Relaxed structures: LaAu2Ge2

In LaAu2Ge2, every Ge atom was replaced by Si, Sn or Pb. Each began in the structure of LaAu2Ge2, and the atoms and the lattice relaxed within its symmetry.

LaAu2Ge2 (I4/mmm), relaxed in MS0 (VASP):
{"group": "I4/mmm", "cell": {"a": 4.459, "c": 10.28}, "sites": [["Au", "4d", 0, 0.5, 0.25], ["Ge", "4e", 0, 0, 0.3787], ["La", "2a", 0, 0, 0]]}

LaAu2Ge2 (I4/mmm), relaxed in HSEsol (our DFT code):
{"group": "I4/mmm", "cell": {"a": 4.397, "c": 10.461}, "sites": [["Au", "4d", 0, 0.5, 0.25], ["Ge", "4e", 0, 0, 0.3827], ["La", "2a", 0, 0, 0]]}

LaAu2Si2 (I4/mmm), relaxed in WC (GPAW):
{"group": "I4/mmm", "cell": {"a": 4.345, "c": 10.225}, "sites": [["Au", "4d", 0, 0.5, 0.25], ["La", "2a", 0, 0, 0], ["Si", "4e", 0, 0, 0.3848]]}

LaAu2Si2 (I4/mmm), relaxed in MS0 (VASP):
{"group": "I4/mmm", "cell": {"a": 4.347, "c": 10.101}, "sites": [["Au", "4d", 0, 0.5, 0.25], ["La", "2a", 0, 0, 0], ["Si", "4e", 0, 0, 0.3831]]}

LaAu2Si2 (I4/mmm), relaxed in HSE06 (our DFT code):
{"group": "I4/mmm", "cell": {"a": 4.342, "c": 10.318}, "sites": [["Au", "4d", 0, 0.5, 0.25], ["La", "2a", 0, 0, 0], ["Si", "4e", 0, 0, 0.3856]]}

LaAu2Si2 (I4/mmm), relaxed in HSEsol (our DFT code):
{"group": "I4/mmm", "cell": {"a": 4.304, "c": 10.247}, "sites": [["Au", "4d", 0, 0.5, 0.25], ["La", "2a", 0, 0, 0], ["Si", "4e", 0, 0, 0.3852]]}

LaAu2Sn2 (I4/mmm), unstable to distortion according to a learned potential, relaxed in PBEsol (our DFT code):
{"group": "I4/mmm", "cell": {"a": 4.642, "c": 11.11}, "sites": [["Au", "4d", 0, 0.5, 0.25], ["La", "2a", 0, 0, 0], ["Sn", "4e", 0, 0, 0.3759]]}

LaAu2Sn2 (I4/mmm), unstable to distortion according to a learned potential, relaxed in WC (GPAW):
{"group": "I4/mmm", "cell": {"a": 4.663, "c": 11.076}, "sites": [["Au", "4d", 0, 0.5, 0.25], ["La", "2a", 0, 0, 0], ["Sn", "4e", 0, 0, 0.3756]]}

LaAu2Sn2 (I4/mmm), unstable to distortion according to a learned potential, relaxed in MS0 (VASP):
{"group": "I4/mmm", "cell": {"a": 4.721, "c": 10.783}, "sites": [["Au", "4d", 0, 0.5, 0.25], ["La", "2a", 0, 0, 0], ["Sn", "4e", 0, 0, 0.3713]]}

LaAu2Sn2 (I4/mmm), unstable to distortion according to a learned potential, relaxed in HSE06 (our DFT code):
{"group": "I4/mmm", "cell": {"a": 4.674, "c": 11.214}, "sites": [["Au", "4d", 0, 0.5, 0.25], ["La", "2a", 0, 0, 0], ["Sn", "4e", 0, 0, 0.3761]]}

LaAu2Sn2 (I4/mmm), unstable to distortion according to a learned potential, relaxed in HSEsol (our DFT code):
{"group": "I4/mmm", "cell": {"a": 4.618, "c": 11.129}, "sites": [["Au", "4d", 0, 0.5, 0.25], ["La", "2a", 0, 0, 0], ["Sn", "4e", 0, 0, 0.3765]]}

LaAu2Pb2 (I4/mmm), unstable to distortion according to a learned potential, relaxed in PBEsol (our DFT code):
{"group": "I4/mmm", "cell": {"a": 4.815, "c": 11.265}, "sites": [["Au", "4d", 0, 0.5, 0.25], ["La", "2a", 0, 0, 0], ["Pb", "4e", 0, 0, 0.3722]]}

LaAu2Pb2 (I4/mmm), unstable to distortion according to a learned potential, relaxed in WC (GPAW):
{"group": "I4/mmm", "cell": {"a": 4.825, "c": 11.26}, "sites": [["Au", "4d", 0, 0.5, 0.25], ["La", "2a", 0, 0, 0], ["Pb", "4e", 0, 0, 0.3723]]}

LaAu2Pb2 (I4/mmm), unstable to distortion according to a learned potential, relaxed in MS0 (VASP):
{"group": "I4/mmm", "cell": {"a": 4.882, "c": 10.976}, "sites": [["Au", "4d", 0, 0.5, 0.25], ["La", "2a", 0, 0, 0], ["Pb", "4e", 0, 0, 0.3687]]}

LaAu2Pb2 (I4/mmm), unstable to distortion according to a learned potential, relaxed in HSE06 (our DFT code):
{"group": "I4/mmm", "cell": {"a": 4.816, "c": 11.496}, "sites": [["Au", "4d", 0, 0.5, 0.25], ["La", "2a", 0, 0, 0], ["Pb", "4e", 0, 0, 0.3737]]}

LaAu2Pb2 (I4/mmm), unstable to distortion according to a learned potential, relaxed in HSEsol (our DFT code):
{"group": "I4/mmm", "cell": {"a": 4.761, "c": 11.338}, "sites": [["Au", "4d", 0, 0.5, 0.25], ["La", "2a", 0, 0, 0], ["Pb", "4e", 0, 0, 0.3736]]}

LaAu2Sn2 (I4/mmm), held on the lattice of LaAu2Ge2, relaxed in r2SCAN (our DFT code):
{"group": "I4/mmm", "cell": {"a": 4.465, "c": 10.508}, "sites": [["Au", "4d", 0, 0.5, 0.25], ["La", "2a", 0, 0, 0], ["Sn", "4e", 0, 0, 0.3775]]}

LaAu2Sn2 (I4/mmm), held on the lattice of LaAu2Ge2, relaxed in PBEsol (our DFT code):
{"group": "I4/mmm", "cell": {"a": 4.412, "c": 10.467}, "sites": [["Au", "4d", 0, 0.5, 0.25], ["La", "2a", 0, 0, 0], ["Sn", "4e", 0, 0, 0.3784]]}

LaAu2Sn2 (I4/mmm), held on the lattice of LaAu2Ge2, relaxed in WC (GPAW):
{"group": "I4/mmm", "cell": {"a": 4.437, "c": 10.475}, "sites": [["Au", "4d", 0, 0.5, 0.25], ["La", "2a", 0, 0, 0], ["Sn", "4e", 0, 0, 0.3782]]}

LaAu2Sn2 (I4/mmm), held on the lattice of LaAu2Ge2, relaxed in MS0 (VASP):
{"group": "I4/mmm", "cell": {"a": 4.459, "c": 10.28}, "sites": [["Au", "4d", 0, 0.5, 0.25], ["La", "2a", 0, 0, 0], ["Sn", "4e", 0, 0, 0.3755]]}

LaAu2Sn2 (I4/mmm), held on the lattice of LaAu2Ge2, relaxed in HSE06 (our DFT code):
{"group": "I4/mmm", "cell": {"a": 4.443, "c": 10.556}, "sites": [["Au", "4d", 0, 0.5, 0.25], ["La", "2a", 0, 0, 0], ["Sn", "4e", 0, 0, 0.3782]]}

LaAu2Sn2 (I4/mmm), held on the lattice of LaAu2Ge2, relaxed in HSEsol (our DFT code):
{"group": "I4/mmm", "cell": {"a": 4.396, "c": 10.461}, "sites": [["Au", "4d", 0, 0.5, 0.25], ["La", "2a", 0, 0, 0], ["Sn", "4e", 0, 0, 0.3784]]}
